Relaxed structures: FeS

In FeS, every S atom was replaced by Se or Te. Each began in the structure of FeS, and the atoms and the lattice relaxed within its symmetry.

FeSe (P4/nmm), held on the lattice of FeS, relaxed in rev-vdW-DF2 (VASP):
{"group": "P4/nmm", "origin": 2, "cell": {"a": 3.572, "c": 4.967}, "sites": [["Fe", "2a", 0.25, 0.75, 0], ["Se", "2c", 0.25, 0.25, 0.7167]]}
